Relaxed structures: W4Re

Films of W4Re with (100) faces were cut to different thicknesses. Each has the bulk's composition, and bare surfaces. Indices refer to the conventional cell of the ordered crystal (C2/m). On the cubic axes of the simpler crystal in which W and Re aren't told apart, (100) is of the type {211}. The in-plane lattice was held at the bulk's, and all atoms relaxed.

W4Re (C2/m), relaxed in PBE (Quantum ESPRESSO):
{"group": "C2/m", "cell": {"a": 13.061, "b": 4.473, "c": 2.747, "beta": 98.03}, "sites": [["Re", "2b", 0, 0.5, 0], ["W", "4i", 0.0993, 0, 0.4045], ["W", "4i", 0.1998, 0.5, 0.8016]]}

The (100) surface of W4Re (C2/m), 6.5 Å film, relaxed in PBE (Quantum ESPRESSO):
5
Lattice="2.747 0 0 0 4.473 0 0 0 18.1674" pbc="T T F"
W 0.111 0 6.644
W 1.894 2.237 7.79
Re 0.912 0 9.084
W 2.676 2.237 10.378
W 1.712 0 11.523

The (100) surface of W4Re (C2/m), 12.9 Å film, relaxed in PBE (Quantum ESPRESSO):
10
Lattice="2.747 0 0 0 4.473 0 0 0 24.6327" pbc="T T F"
W 0.104 0 6.671
W 1.873 2.237 7.756
Re 0.872 0 9.076
W 2.723 2.237 10.337
W 1.81 0 11.69
W 0.925 2.237 12.943
W 0.012 0 14.295
Re 1.863 2.237 15.557
W 0.862 0 16.876
W 2.631 2.237 17.962

The (100) surface of W4Re (C2/m), 19.4 Å film, relaxed in PBE (Quantum ESPRESSO):
15
Lattice="2.747 0 0 0 4.473 0 0 0 31.098" pbc="T T F"
W 0.116 0 6.669
W 1.878 2.237 7.757
Re 0.874 0 9.072
W 2.722 2.237 10.34
W 1.824 0 11.687
W 0.924 2.237 12.962
W 2.745 0 14.264
Re 1.823 2.237 15.549
W 0.902 0 16.834
W 2.722 2.237 18.136
W 1.823 0 19.411
W 0.925 2.237 20.758
Re 0.025 0 22.026
W 1.769 2.237 23.341
W 0.784 0 24.429
